Relaxed structures: PdAu3

A uniaxial stress strained PdAu3 along [001]. Positive strain is tensile. The atoms and the rest of the lattice relaxed, so that the only stress is the imposed one.

PdAu3 (I4/mmm), -1.5% uniaxial strain along [001], relaxed in r2SCAN (VASP):
{"group": "I4/mmm", "cell": {"a": 4.157, "c": 7.807}, "sites": [["Au", "2b", 0, 0, 0.5], ["Au", "4d", 0, 0.5, 0.25], ["Pd", "2a", 0, 0, 0]]}

PdAu3 (I4/mmm), -1.5% uniaxial strain along [001], relaxed in PBEsol (Quantum ESPRESSO):
{"group": "I4/mmm", "cell": {"a": 4.09, "c": 7.793}, "sites": [["Au", "2b", 0, 0, 0.5], ["Au", "4d", 0, 0.5, 0.25], ["Pd", "2a", 0, 0, 0]]}

PdAu3 (I4/mmm), -0.75% uniaxial strain along [001], relaxed in r2SCAN (VASP):
{"group": "I4/mmm", "cell": {"a": 4.142, "c": 7.867}, "sites": [["Au", "2b", 0, 0, 0.5], ["Au", "4d", 0, 0.5, 0.25], ["Pd", "2a", 0, 0, 0]]}

PdAu3 (I4/mmm), -0.75% uniaxial strain along [001], relaxed in PBEsol (Quantum ESPRESSO):
{"group": "I4/mmm", "cell": {"a": 4.076, "c": 7.852}, "sites": [["Au", "2b", 0, 0, 0.5], ["Au", "4d", 0, 0.5, 0.25], ["Pd", "2a", 0, 0, 0]]}

PdAu3 (I4/mmm), +0.75% uniaxial strain along [001], relaxed in r2SCAN (VASP):
{"group": "I4/mmm", "cell": {"a": 4.112, "c": 7.985}, "sites": [["Au", "2b", 0, 0, 0.5], ["Au", "4d", 0, 0.5, 0.25], ["Pd", "2a", 0, 0, 0]]}

PdAu3 (I4/mmm), +0.75% uniaxial strain along [001], relaxed in PBEsol (Quantum ESPRESSO):
{"group": "I4/mmm", "cell": {"a": 4.047, "c": 7.971}, "sites": [["Au", "2b", 0, 0, 0.5], ["Au", "4d", 0, 0.5, 0.25], ["Pd", "2a", 0, 0, 0]]}

PdAu3 (I4/mmm), +1.5% uniaxial strain along [001], relaxed in r2SCAN (VASP):
{"group": "I4/mmm", "cell": {"a": 4.098, "c": 8.045}, "sites": [["Au", "2b", 0, 0, 0.5], ["Au", "4d", 0, 0.5, 0.25], ["Pd", "2a", 0, 0, 0]]}

PdAu3 (I4/mmm), +1.5% uniaxial strain along [001], relaxed in PBEsol (Quantum ESPRESSO):
{"group": "I4/mmm", "cell": {"a": 4.033, "c": 8.03}, "sites": [["Au", "2b", 0, 0, 0.5], ["Au", "4d", 0, 0.5, 0.25], ["Pd", "2a", 0, 0, 0]]}

PdAu3 (I4/mmm), +1.5% uniaxial strain along [001], other dimensions held, relaxed in r2SCAN (VASP):
{"group": "I4/mmm", "cell": {"a": 4.127, "c": 8.045}, "sites": [["Au", "2b", 0, 0, 0.5], ["Au", "4d", 0, 0.5, 0.25], ["Pd", "2a", 0, 0, 0]]}

PdAu3 (I4/mmm), +1.5% uniaxial strain along [001], other dimensions held, relaxed in PBEsol (Quantum ESPRESSO):
{"group": "I4/mmm", "cell": {"a": 4.061, "c": 8.03}, "sites": [["Au", "2b", 0, 0, 0.5], ["Au", "4d", 0, 0.5, 0.25], ["Pd", "2a", 0, 0, 0]]}
